Relaxed structures: Zn2SSe

In Zn2SSe, one Zn atom in 16 (site 3 of 8) was replaced by Al or Cd. All runs used one cell of 32 atoms, in which the atoms and the lattice relaxed.

Zn2SSe (P1), relaxed in r2SCAN (our DFT code):
32
Lattice="7.2468 1.9517 0.0063 0 7.8066 0.0003 0.9309 -1.9512 11.9507" pbc="T T T"
S 4.044 1.951 0.864
S 4.044 5.855 0.864
Se 0.151 1.952 1.36
Se 0.151 5.855 1.361
Zn 6.087 1.952 2.032
Zn 6.087 5.855 2.032
Zn 2.338 1.952 2.442
Zn 2.338 5.855 2.442
Se 2.54 0 3.859
Se 2.54 3.903 3.859
S 5.83 1.952 4.377
S 5.83 5.855 4.377
Zn 4.683 3.904 5.043
Zn 4.683 7.807 5.043
Zn 0.674 0 5.418
Zn 0.674 3.903 5.418
Se 0.926 1.952 6.85
Se 0.926 5.855 6.85
S 4.268 0.001 7.354
S 4.268 3.904 7.354
Zn 3.108 1.952 7.997
Zn 3.108 5.855 7.997
Zn 6.328 3.903 8.441
Zn 6.328 7.807 8.441
Se 6.571 1.952 9.863
Se 6.571 5.855 9.863
S 2.737 1.952 10.325
S 2.737 5.856 10.325
Zn 1.539 0.001 10.899
Zn 1.539 3.904 10.899
Zn 4.772 1.952 11.514
Zn 4.772 5.855 11.514

Zn2SSe (P1), relaxed in PBEsol (our DFT code):
32
Lattice="7.2041 1.9398 0.0066 0.0001 7.7591 0.0005 0.9259 -1.939 11.8771" pbc="T T T"
S 4.021 1.939 0.857
S 4.021 5.819 0.858
Se 0.15 1.94 1.351
Se 0.15 5.82 1.351
Zn 6.049 1.94 2.02
Zn 6.049 5.82 2.021
Zn 2.325 1.939 2.425
Zn 2.325 5.819 2.425
Se 2.526 0 3.837
Se 2.526 3.879 3.837
S 5.794 1.941 4.35
S 5.794 5.82 4.35
Zn 4.658 3.88 5.014
Zn 4.658 7.76 5.014
Zn 0.667 0 5.383
Zn 0.667 3.879 5.384
Se 0.922 1.94 6.809
Se 0.922 5.819 6.809
S 4.241 0.001 7.309
S 4.241 3.881 7.309
Zn 3.092 1.941 7.949
Zn 3.092 5.82 7.95
Zn 6.289 3.88 8.389
Zn 6.289 7.759 8.389
Se 6.534 1.94 9.803
Se 6.534 5.819 9.804
S 2.723 1.941 10.262
S 2.723 5.821 10.262
Zn 1.534 0.001 10.829
Zn 1.534 3.881 10.83
Zn 4.744 1.94 11.446
Zn 4.744 5.82 11.446

Zn2SSe (P1), relaxed in r2SCAN+D3(BJ) (our DFT code):
32
Lattice="7.2098 1.9409 0.0079 0 7.7637 0.0003 0.9288 -1.9404 11.8862" pbc="T T T"
S 4.023 1.941 0.859
S 4.023 5.823 0.859
Se 0.15 1.941 1.353
Se 0.15 5.823 1.353
Zn 6.054 1.941 2.022
Zn 6.054 5.823 2.023
Zn 2.324 1.941 2.428
Zn 2.324 5.823 2.428
Se 2.53 0 3.839
Se 2.53 3.882 3.839
S 5.802 1.941 4.355
S 5.802 5.823 4.355
Zn 4.661 3.882 5.017
Zn 4.661 7.764 5.017
Zn 0.672 0 5.388
Zn 0.672 3.882 5.388
Se 0.924 1.941 6.814
Se 0.924 5.823 6.814
S 4.247 0.001 7.315
S 4.247 3.882 7.315
Zn 3.094 1.942 7.954
Zn 3.094 5.823 7.955
Zn 6.297 3.882 8.397
Zn 6.297 7.764 8.397
Se 6.541 1.941 9.812
Se 6.541 5.823 9.812
S 2.726 1.942 10.27
S 2.726 5.824 10.27
Zn 1.534 0.001 10.839
Zn 1.534 3.883 10.839
Zn 4.749 1.941 11.453
Zn 4.749 5.823 11.454

Zn2SSe (started in P1), relaxed in B3LYP (our DFT code):
{"group": "Cm", "cell": {"a": 14.784, "b": 3.981, "c": 13.79, "beta": 117.84}, "sites": [["S", "2a", 0.0617, 0, 0.3658], ["S", "2a", 0.0627, 0.5, 0.615], ["S", "2a", 0.065, 0, 0.8637], ["S", "2a", 0.3104, 0.5, 0.0722], ["Se", "2a", 0.0603, 0.5, 0.1139], ["Se", "2a", 0.3126, 0, 0.8247], ["Se", "2a", 0.3133, 0.5, 0.5731], ["Se", "2a", 0.3155, 0, 0.3227], ["Zn", "2a", 0.0033, 0.5, 0.9122], ["Zn", "2a", 0.0057, 0, 0.6688], ["Zn", "2a", 0.0063, 0.5, 0.4213], ["Zn", "2a", 0.2444, 0, 0.4538], ["Zn", "2a", 0.2446, 0.5, 0.7062], ["Zn", "2a", 0.249, 0, 0.9629], ["Zn", "2a", 0.2506, 0.5, 0.2045], ["Zn", "2a", 0.4944, 0.5, 0.1693]]}

Zn2SSe (started in P1), relaxed in HSE06 (our DFT code):
{"group": "Cm", "cell": {"a": 14.578, "b": 3.929, "c": 13.609, "beta": 117.87}, "sites": [["S", "2a", 0.0615, 0, 0.3657], ["S", "2a", 0.0624, 0.5, 0.615], ["S", "2a", 0.0651, 0, 0.8637], ["S", "2a", 0.3103, 0.5, 0.072], ["Se", "2a", 0.06, 0.5, 0.1137], ["Se", "2a", 0.3126, 0, 0.8248], ["Se", "2a", 0.3135, 0.5, 0.5731], ["Se", "2a", 0.3157, 0, 0.3228], ["Zn", "2a", 0.0036, 0.5, 0.912], ["Zn", "2a", 0.006, 0, 0.669], ["Zn", "2a", 0.0068, 0.5, 0.4215], ["Zn", "2a", 0.2442, 0, 0.4536], ["Zn", "2a", 0.2445, 0.5, 0.7061], ["Zn", "2a", 0.2491, 0, 0.9632], ["Zn", "2a", 0.2505, 0.5, 0.2044], ["Zn", "2a", 0.4942, 0.5, 0.1695]]}

Zn2SSe (P1), relaxed in AM05 (SIESTA):
32
Lattice="7.273 1.9616 -0.0029 0.0006 7.8441 0.0003 0.9188 -1.9605 12.0019" pbc="T T T"
S 4.057 1.961 0.861
S 4.057 5.883 0.861
Se 0.143 1.96 1.361
Se 0.143 5.883 1.361
Zn 6.099 1.961 2.044
Zn 6.099 5.883 2.044
Zn 2.349 1.96 2.439
Zn 2.349 5.882 2.439
Se 2.543 -0.001 3.872
Se 2.544 3.921 3.872
S 5.838 1.962 4.391
S 5.838 5.884 4.391
Zn 4.702 3.924 5.063
Zn 4.702 7.846 5.063
Zn 0.66 -0.001 5.436
Zn 0.66 3.921 5.436
Se 0.923 1.96 6.881
Se 0.923 5.883 6.881
S 4.269 0.002 7.377
S 4.27 3.924 7.377
Zn 3.126 1.963 8.038
Zn 3.127 5.885 8.038
Zn 6.332 3.924 8.464
Zn 6.332 7.846 8.464
Se 6.579 1.962 9.899
Se 6.58 5.884 9.9
S 2.738 1.962 10.368
S 2.739 5.884 10.368
Zn 1.543 0.001 10.936
Zn 1.544 3.923 10.936
Zn 4.774 1.962 11.569
Zn 4.774 5.884 11.569

Al substituting for Zn (site 3 of 8) in Zn2SSe (P1), 1 in 16, relaxed in r2SCAN (our DFT code):
32
Lattice="7.2413 1.9812 -0.0031 0.0008 7.9221 -0.0015 0.9153 -1.9828 11.9203" pbc="T T T"
S 4.039 1.979 0.845
S 4.051 5.943 0.837
Se 0.138 1.974 1.397
Se 0.165 5.949 1.364
Zn 6.081 1.966 1.995
Zn 6.094 5.96 1.994
Zn 2.351 2.005 2.433
Zn 2.365 5.917 2.428
Se 2.575 0.001 3.861
Se 2.525 3.961 3.85
S 5.786 1.954 4.381
S 5.767 5.967 4.376
Zn 4.681 3.956 5.043
Al 4.732 7.924 4.994
Zn 0.671 -0.007 5.439
Zn 0.66 3.968 5.407
Se 0.891 1.985 6.807
Se 0.921 5.937 6.815
S 4.257 0.002 7.26
S 4.236 3.954 7.35
Zn 3.067 2.003 7.976
Zn 3.097 5.916 7.981
Zn 6.306 3.958 8.43
Zn 6.333 7.922 8.418
Se 6.545 1.974 9.82
Se 6.551 5.945 9.815
S 2.704 1.964 10.301
S 2.713 5.952 10.299
Zn 1.526 -0.006 10.885
Zn 1.548 3.961 10.857
Zn 4.745 1.976 11.48
Zn 4.751 5.941 11.48

Al substituting for Zn (site 3 of 8) in Zn2SSe (P1), 1 in 16, relaxed in PBEsol (our DFT code):
32
Lattice="7.1952 1.9686 -0.0079 0.0007 7.8716 -0.001 0.9012 -1.9694 11.8603" pbc="T T T"
S 4.014 1.967 0.834
S 4.024 5.905 0.827
Se 0.142 1.962 1.379
Se 0.162 5.911 1.357
Zn 6.042 1.958 1.978
Zn 6.055 5.918 1.976
Zn 2.339 1.988 2.418
Zn 2.352 5.884 2.415
Se 2.553 0.001 3.841
Se 2.503 3.935 3.829
S 5.753 1.968 4.345
S 5.731 5.903 4.34
Zn 4.634 3.932 5.026
Al 4.718 7.875 4.975
Zn 0.663 -0.002 5.409
Zn 0.647 3.938 5.377
Se 0.882 1.973 6.778
Se 0.902 5.898 6.778
S 4.214 0.002 7.239
S 4.201 3.93 7.314
Zn 3.046 1.988 7.94
Zn 3.067 5.881 7.941
Zn 6.259 3.934 8.385
Zn 6.28 7.872 8.373
Se 6.497 1.962 9.769
Se 6.502 5.908 9.765
S 2.679 1.955 10.249
S 2.687 5.912 10.246
Zn 1.514 -0.005 10.825
Zn 1.532 3.937 10.804
Zn 4.707 1.965 11.421
Zn 4.713 5.904 11.42

Al substituting for Zn (site 3 of 8) in Zn2SSe (P1), 1 in 16, relaxed in r2SCAN+D3(BJ) (our DFT code):
32
Lattice="7.1972 1.9736 0.0019 0.0009 7.8911 -0.0011 0.9175 -1.9744 11.8286" pbc="T T T"
S 4.017 1.971 0.838
S 4.029 5.92 0.83
Se 0.136 1.966 1.393
Se 0.164 5.926 1.358
Zn 6.044 1.957 1.986
Zn 6.057 5.938 1.986
Zn 2.338 1.996 2.419
Zn 2.352 5.895 2.415
Se 2.563 0.001 3.831
Se 2.515 3.945 3.823
S 5.732 5.938 4.35
S 5.751 1.953 4.354
Zn 4.658 3.94 5.008
Al 4.711 7.893 4.953
Zn 0.668 -0.006 5.394
Zn 0.656 3.952 5.364
Se 0.891 1.977 6.753
Se 0.92 5.914 6.76
S 4.233 0.004 7.208
S 4.212 3.938 7.301
Zn 3.055 1.993 7.91
Zn 3.085 5.897 7.914
Zn 6.272 3.942 8.371
Zn 6.297 7.892 8.357
Se 6.514 1.966 9.749
Se 6.521 5.923 9.743
S 2.694 1.956 10.224
S 2.703 5.93 10.222
Zn 1.525 -0.005 10.804
Zn 1.549 3.947 10.772
Zn 4.724 1.969 11.398
Zn 4.731 5.919 11.396

Al substituting for Zn (site 3 of 8) in Zn2SSe (P1), 1 in 16, relaxed in HSE06 (our DFT code):
32
Lattice="7.2953 1.9881 0.0001 -0.001 7.956 -0.0003 0.9274 -1.9897 12.0102" pbc="T T T"
S 4.077 5.969 0.847
S 4.069 1.987 0.856
Se 0.141 1.983 1.413
Se 0.17 5.973 1.372
Zn 6.129 1.968 2.006
Zn 6.138 5.986 2.005
Zn 2.369 2.013 2.456
Zn 2.382 5.944 2.451
Se 2.603 0.001 3.9
Se 2.545 3.978 3.885
S 5.832 1.939 4.419
S 5.809 6.014 4.415
Al 4.753 7.958 5.044
Zn 4.711 3.97 5.086
Zn 0.666 3.988 5.449
Zn 0.681 -0.011 5.485
Se 0.898 1.994 6.858
Se 0.93 5.961 6.873
S 4.295 0.005 7.308
S 4.274 3.971 7.405
Zn 3.091 2.014 8.03
Zn 3.124 5.94 8.039
Zn 6.356 3.974 8.496
Zn 6.382 7.957 8.486
Se 6.601 1.983 9.9
Se 6.603 5.97 9.894
S 2.732 1.975 10.375
S 2.737 5.98 10.374
Zn 1.559 3.98 10.939
Zn 1.54 -0.003 10.973
Zn 4.787 1.986 11.564
Zn 4.789 5.969 11.563

Al substituting for Zn (site 3 of 8) in Zn2SSe (P1), 1 in 16, relaxed in AM05 (SIESTA):
32
Lattice="7.262 1.9941 -0.0257 0.0025 7.9672 -0.0016 0.8803 -1.9941 11.9938" pbc="T T T"
S 4.045 1.99 0.827
S 4.058 5.977 0.826
Se 0.148 1.985 1.375
Se 0.15 5.986 1.382
Zn 6.089 1.999 1.985
Zn 6.11 5.978 1.991
Zn 2.37 2 2.438
Zn 2.379 5.969 2.436
Se 2.594 0.003 3.89
Se 2.499 3.983 3.858
S 5.798 2.032 4.369
S 5.764 5.937 4.369
Al 4.805 7.974 5.026
Zn 4.639 3.979 5.085
Zn 0.624 3.979 5.435
Zn 0.656 0.008 5.458
Se 0.884 5.972 6.843
Se 0.877 1.998 6.863
S 4.219 0 7.311
S 4.212 3.978 7.389
Zn 3.074 2.008 8.04
Zn 3.08 5.955 8.035
Zn 6.304 7.968 8.438
Zn 6.289 3.98 8.462
Se 6.528 1.983 9.861
Se 6.536 5.981 9.856
S 2.679 1.984 10.366
S 2.688 5.976 10.36
Zn 1.517 -0.007 10.928
Zn 1.522 3.985 10.935
Zn 4.727 1.989 11.547
Zn 4.736 5.972 11.541

Cd substituting for Zn (site 3 of 8) in Zn2SSe (P1), 1 in 16, relaxed in r2SCAN (our DFT code) (doubtful: two programs disagree under PBEsol):
32
Lattice="7.2766 1.9628 0.0029 -0.0009 7.8546 0.0001 0.9293 -1.9636 12.0208" pbc="T T T"
S 4.067 1.966 0.855
S 4.046 5.887 0.863
Se 0.164 1.974 1.312
Se 0.12 5.882 1.371
Zn 6.132 1.991 2.007
Zn 6.109 5.863 2.002
Zn 2.34 1.988 2.421
Zn 2.319 5.867 2.43
Se 2.441 0.001 3.8
Se 2.564 3.927 3.87
S 5.916 2.073 4.349
S 5.942 5.779 4.347
Zn 4.705 3.932 5.067
Cd 4.702 7.845 5.092
Zn 0.682 0.023 5.464
Zn 0.716 3.904 5.453
Se 0.945 1.966 6.914
Se 0.903 5.888 6.882
S 4.277 3.934 7.391
S 4.243 -0.006 7.57
Zn 3.115 1.99 8.092
Zn 3.08 5.865 8.079
Zn 6.346 3.933 8.482
Zn 6.363 7.848 8.531
Se 6.6 1.977 9.912
Se 6.592 5.876 9.929
S 2.742 1.983 10.412
S 2.725 5.873 10.408
Zn 1.553 0.007 10.933
Zn 1.524 3.921 10.989
Zn 4.797 1.965 11.576
Zn 4.78 5.888 11.58

Cd substituting for Zn (site 3 of 8) in Zn2SSe (P1), 1 in 16, relaxed in PBEsol (our DFT code) (doubtful: two programs disagree under PBEsol):
32
Lattice="7.2337 1.9505 0.0033 -0.0009 7.8051 0.0003 0.9245 -1.951 11.9437" pbc="T T T"
S 4.045 1.954 0.849
S 4.023 5.85 0.857
Se 0.162 1.962 1.304
Se 0.118 5.845 1.362
Zn 6.093 1.978 1.996
Zn 6.069 5.827 1.991
Zn 2.328 1.977 2.404
Zn 2.307 5.829 2.412
Se 2.428 0.001 3.777
Se 2.55 3.902 3.848
S 5.879 2.057 4.323
S 5.904 5.745 4.321
Zn 4.678 3.907 5.04
Cd 4.674 7.797 5.058
Zn 0.675 0.021 5.43
Zn 0.709 3.88 5.417
Se 0.901 5.85 6.839
Se 0.94 1.953 6.871
S 4.25 3.909 7.345
S 4.218 -0.006 7.516
Zn 3.099 1.977 8.039
Zn 3.065 5.829 8.027
Zn 6.306 3.908 8.426
Zn 6.324 7.798 8.473
Se 6.563 1.964 9.85
Se 6.555 5.839 9.866
S 2.729 1.97 10.345
S 2.712 5.837 10.342
Zn 1.548 0.007 10.86
Zn 1.52 3.897 10.916
Zn 4.77 1.953 11.504
Zn 4.753 5.852 11.508

Cd substituting for Zn (site 3 of 8) in Zn2SSe (P1), 1 in 16, relaxed in r2SCAN+D3(BJ) (our DFT code):
32
Lattice="7.2388 1.952 0.0044 -0.001 7.8115 0.0001 0.9271 -1.9528 11.9558" pbc="T T T"
S 4.047 1.955 0.85
S 4.025 5.855 0.858
Se 0.163 1.964 1.303
Se 0.117 5.849 1.365
Zn 6.098 1.981 1.997
Zn 6.074 5.83 1.992
Zn 2.326 1.978 2.407
Zn 2.306 5.834 2.416
Se 2.432 0.002 3.779
Se 2.554 3.906 3.85
S 5.887 2.062 4.327
S 5.913 5.746 4.324
Zn 4.681 3.91 5.043
Cd 4.681 7.802 5.068
Zn 0.68 0.023 5.434
Zn 0.714 3.882 5.423
Se 0.901 5.855 6.845
Se 0.944 1.955 6.878
S 4.256 3.913 7.352
S 4.22 -0.007 7.533
Zn 3.1 1.981 8.049
Zn 3.064 5.832 8.036
Zn 6.315 3.911 8.436
Zn 6.331 7.804 8.486
Se 6.57 1.966 9.86
Se 6.561 5.843 9.878
S 2.732 1.973 10.357
S 2.713 5.839 10.353
Zn 1.549 0.007 10.871
Zn 1.519 3.899 10.931
Zn 4.775 1.954 11.514
Zn 4.757 5.856 11.519

Cd substituting for Zn (site 3 of 8) in Zn2SSe (P1), 1 in 16, relaxed in B3LYP (our DFT code):
32
Lattice="7.4231 2.0013 0.0013 -0.0007 8.0079 0 0.9453 -2.0021 12.2624" pbc="T T T"
S 4.147 2.005 0.876
S 4.131 6.003 0.885
Se 0.168 2.011 1.346
Se 0.13 5.997 1.395
Zn 6.262 2.027 2.045
Zn 6.243 5.981 2.043
Zn 2.389 2.024 2.476
Zn 2.371 5.984 2.484
Se 2.488 0.001 3.882
Se 2.608 4.004 3.949
S 6.03 2.104 4.439
S 6.054 5.901 4.438
Zn 4.798 4.008 5.16
Cd 4.787 8 5.181
Zn 0.692 0.021 5.577
Zn 0.728 3.982 5.568
Se 0.957 2.004 7.049
Se 0.921 6.004 7.022
S 4.365 4.009 7.539
S 4.335 -0.005 7.702
Zn 3.172 2.023 8.248
Zn 3.145 5.985 8.238
Zn 6.476 4.008 8.655
Zn 6.49 8.002 8.701
Se 6.728 2.014 10.11
Se 6.721 5.993 10.124
S 2.792 2.017 10.616
S 2.778 5.99 10.613
Zn 1.572 0.006 11.164
Zn 1.55 3.998 11.207
Zn 4.891 2.004 11.805
Zn 4.878 6.003 11.809

Cd substituting for Zn (site 3 of 8) in Zn2SSe (P1), 1 in 16, relaxed in HSE06 (our DFT code):
32
Lattice="7.3176 1.9753 -0.0027 -0.0006 7.9037 0 0.9254 -1.976 12.0967" pbc="T T T"
S 4.088 1.979 0.86
S 4.069 5.925 0.867
Se 0.163 1.985 1.323
Se 0.122 5.919 1.376
Zn 6.17 2.001 2.016
Zn 6.148 5.902 2.012
Zn 2.353 1.999 2.44
Zn 2.333 5.905 2.447
Se 2.453 0.001 3.828
Se 2.571 3.952 3.895
S 5.941 2.078 4.375
S 5.965 5.823 4.373
Zn 4.729 3.956 5.094
Cd 4.723 7.896 5.114
Zn 0.681 0.022 5.501
Zn 0.715 3.93 5.49
Se 0.904 5.925 6.927
Se 0.941 1.978 6.956
S 4.295 3.957 7.434
S 4.265 -0.006 7.598
Zn 3.128 1.999 8.138
Zn 3.097 5.905 8.127
Zn 6.378 3.957 8.534
Zn 6.393 7.898 8.579
Se 6.627 1.988 9.971
Se 6.62 5.914 9.986
S 2.748 1.992 10.473
S 2.733 5.911 10.469
Zn 1.551 0.006 11.006
Zn 1.526 3.946 11.055
Zn 4.816 1.978 11.647
Zn 4.801 5.925 11.651

Cd substituting for Zn (site 3 of 8) in Zn2SSe (P1), 1 in 16, relaxed in AM05 (SIESTA):
32
Lattice="7.2988 1.9727 -0.005 -0.0002 7.8914 -0.0005 0.9192 -1.9736 12.0688" pbc="T T T"
S 4.079 1.977 0.851
S 4.056 5.917 0.857
Se 0.158 1.984 1.315
Se 0.111 5.909 1.373
Zn 6.14 2.004 2.02
Zn 6.115 5.889 2.016
Zn 2.354 2.001 2.421
Zn 2.33 5.891 2.425
Se 2.442 0.001 3.811
Se 2.57 3.946 3.885
S 5.912 2.067 4.368
S 5.941 5.818 4.367
Zn 4.727 3.95 5.093
Cd 4.7 7.879 5.105
Zn 0.664 0.023 5.483
Zn 0.705 3.922 5.47
Se 0.944 1.975 6.943
Se 0.905 5.916 6.91
S 4.278 3.953 7.417
S 4.25 -0.007 7.577
Zn 3.137 1.997 8.129
Zn 3.1 5.895 8.115
Zn 6.35 3.952 8.504
Zn 6.369 7.882 8.551
Se 6.608 1.986 9.946
Se 6.603 5.902 9.965
S 2.728 5.902 10.446
S 2.746 1.989 10.451
Zn 1.558 0.006 10.967
Zn 1.537 3.939 11.027
Zn 4.799 1.975 11.627
Zn 4.782 5.919 11.628
